Relaxed structures: Ba4PtAu

In Ba4PtAu, every Pt atom was replaced by Co, Ni, Ru or Rh. Each began in the structure of Ba4PtAu, and the atoms and the lattice relaxed within its symmetry.

Ba4PtAu (C2/m), relaxed in SOGGA (VASP):
{"group": "C2/m", "cell": {"a": 16.681, "b": 4.54, "c": 7.928, "beta": 117.89}, "sites": [["Au", "2a", 0, 0, 0], ["Ba", "4i", 0.1137, 0, 0.7682], ["Ba", "4i", 0.1143, 0.5, 0.2922], ["Pt", "2d", 0, 0.5, 0.5]]}

Ba4PtAu (C2/m), relaxed in LDA (SIESTA):
{"group": "C2/m", "cell": {"a": 16.062, "b": 4.459, "c": 7.847, "beta": 117.89}, "sites": [["Au", "2a", 0, 0, 0], ["Ba", "4i", 0.1192, 0, 0.7723], ["Ba", "4i", 0.1202, 0.5, 0.2952], ["Pt", "2d", 0, 0.5, 0.5]]}

Ba4CoAu (C2/m), relaxed in PBEsol (our DFT code):
{"group": "C2/m", "cell": {"a": 16.153, "b": 4.452, "c": 7.856, "beta": 117.84}, "sites": [["Au", "2a", 0, 0, 0], ["Ba", "4i", 0.1137, 0.5, 0.3046], ["Ba", "4i", 0.1162, 0, 0.7621], ["Co", "2d", 0, 0.5, 0.5]]}

Ba4CoAu (C2/m), relaxed in HSE06 (our DFT code):
{"group": "C2/m", "cell": {"a": 16.83, "b": 4.561, "c": 8.07, "beta": 116.97}, "sites": [["Au", "2a", 0, 0, 0], ["Ba", "4i", 0.1114, 0.5, 0.3029], ["Ba", "4i", 0.1123, 0, 0.7547], ["Co", "2d", 0, 0.5, 0.5]]}

Ba4CoAu (C2/m), relaxed in LDA (SIESTA):
{"group": "C2/m", "cell": {"a": 15.276, "b": 4.264, "c": 7.763, "beta": 116.97}, "sites": [["Au", "2a", 0, 0, 0], ["Ba", "4i", 0.1196, 0.5, 0.3093], ["Ba", "4i", 0.1223, 0, 0.7627], ["Co", "2d", 0, 0.5, 0.5]]}

Ba4NiAu (C2/m), relaxed in PBEsol (our DFT code):
{"group": "C2/m", "cell": {"a": 16.511, "b": 4.508, "c": 7.918, "beta": 117.74}, "sites": [["Au", "2a", 0, 0, 0], ["Ba", "4i", 0.1141, 0, 0.7656], ["Ba", "4i", 0.1144, 0.5, 0.2957], ["Ni", "2d", 0, 0.5, 0.5]]}

Ba4NiAu (C2/m), relaxed in HSE06 (our DFT code):
{"group": "C2/m", "cell": {"a": 17.18, "b": 4.635, "c": 8.133, "beta": 117.4}, "sites": [["Au", "2a", 0, 0, 0], ["Ba", "4i", 0.1121, 0, 0.7636], ["Ba", "4i", 0.1134, 0.5, 0.294], ["Ni", "2d", 0, 0.5, 0.5]]}

Ba4NiAu (C2/m), relaxed in LDA (SIESTA):
{"group": "C2/m", "cell": {"a": 15.66, "b": 4.341, "c": 7.815, "beta": 117.1}, "sites": [["Au", "2a", 0, 0, 0], ["Ba", "4i", 0.1192, 0, 0.7652], ["Ba", "4i", 0.1204, 0.5, 0.3005], ["Ni", "2d", 0, 0.5, 0.5]]}

Ba4RuAu (C2/m), relaxed in PBEsol (our DFT code):
{"group": "C2/m", "cell": {"a": 14.076, "b": 4.577, "c": 7.823, "beta": 102.6}, "sites": [["Au", "2a", 0, 0, 0], ["Ba", "4i", 0.1172, 0, 0.3987], ["Ba", "4i", 0.1186, 0.5, 0.8521], ["Ru", "2d", 0, 0.5, 0.5]]}

Ba4RuAu (C2/m), relaxed in HSE06 (our DFT code):
{"group": "C2/m", "cell": {"a": 14.849, "b": 4.676, "c": 8.048, "beta": 102.35}, "sites": [["Au", "2a", 0, 0, 0], ["Ba", "4i", 0.1127, 0, 0.3977], ["Ba", "4i", 0.1142, 0.5, 0.8452], ["Ru", "2d", 0, 0.5, 0.5]]}

Ba4RhAu (C2/m), relaxed in PBEsol (our DFT code):
{"group": "C2/m", "cell": {"a": 16.377, "b": 4.503, "c": 7.911, "beta": 117.8}, "sites": [["Au", "2a", 0, 0, 0], ["Ba", "4i", 0.114, 0.5, 0.2985], ["Ba", "4i", 0.1152, 0, 0.7631], ["Rh", "2d", 0, 0.5, 0.5]]}

Ba4RhAu (C2/m), relaxed in SOGGA (VASP):
{"group": "C2/m", "cell": {"a": 16.329, "b": 4.472, "c": 7.851, "beta": 117.76}, "sites": [["Au", "2a", 0, 0, 0], ["Ba", "4i", 0.1145, 0.5, 0.2989], ["Ba", "4i", 0.1158, 0, 0.7646], ["Rh", "2d", 0, 0.5, 0.5]]}

Ba4RhAu (C2/m), relaxed in HSE06 (our DFT code):
{"group": "C2/m", "cell": {"a": 17.013, "b": 4.615, "c": 8.112, "beta": 117.15}, "sites": [["Au", "2a", 0, 0, 0], ["Ba", "4i", 0.1119, 0.5, 0.2986], ["Ba", "4i", 0.1122, 0, 0.758], ["Rh", "2d", 0, 0.5, 0.5]]}

Ba4RhAu (C2/m), relaxed in LDA (SIESTA):
{"group": "C2/m", "cell": {"a": 15.623, "b": 4.355, "c": 7.795, "beta": 116.95}, "sites": [["Au", "2a", 0, 0, 0], ["Ba", "4i", 0.12, 0.5, 0.3002], ["Ba", "4i", 0.1206, 0, 0.7638], ["Rh", "2d", 0, 0.5, 0.5]]}

Ba4CoAu (C2/m), held on the lattice of Ba4PtAu, relaxed in r2SCAN (our DFT code):
{"group": "C2/m", "cell": {"a": 17.249, "b": 4.65, "c": 8.123, "beta": 117.42}, "sites": [["Au", "2a", 0, 0, 0], ["Ba", "4i", 0.1082, 0.5, 0.3014], ["Ba", "4i", 0.1111, 0, 0.7587], ["Co", "2d", 0, 0.5, 0.5]]}

Ba4CoAu (C2/m), held on the lattice of Ba4PtAu, relaxed in PBEsol (our DFT code):
{"group": "C2/m", "cell": {"a": 16.726, "b": 4.571, "c": 7.981, "beta": 118.01}, "sites": [["Au", "2a", 0, 0, 0], ["Ba", "4i", 0.1095, 0.5, 0.302], ["Ba", "4i", 0.1116, 0, 0.7588], ["Co", "2d", 0, 0.5, 0.5]]}

Ba4CoAu (C2/m), held on the lattice of Ba4PtAu, relaxed in HSE06 (our DFT code):
{"group": "C2/m", "cell": {"a": 17.278, "b": 4.679, "c": 8.187, "beta": 117.7}, "sites": [["Au", "2a", 0, 0, 0], ["Ba", "4i", 0.1083, 0.5, 0.3033], ["Ba", "4i", 0.1094, 0, 0.7539], ["Co", "2d", 0, 0.5, 0.5]]}

Ba4CoAu (C2/m), held on the lattice of Ba4PtAu, relaxed in LDA (SIESTA):
{"group": "C2/m", "cell": {"a": 16.06, "b": 4.459, "c": 7.847, "beta": 117.86}, "sites": [["Au", "2a", 0, 0, 0], ["Ba", "4i", 0.1145, 0.5, 0.3076], ["Ba", "4i", 0.1161, 0, 0.7607], ["Co", "2d", 0, 0.5, 0.5]]}
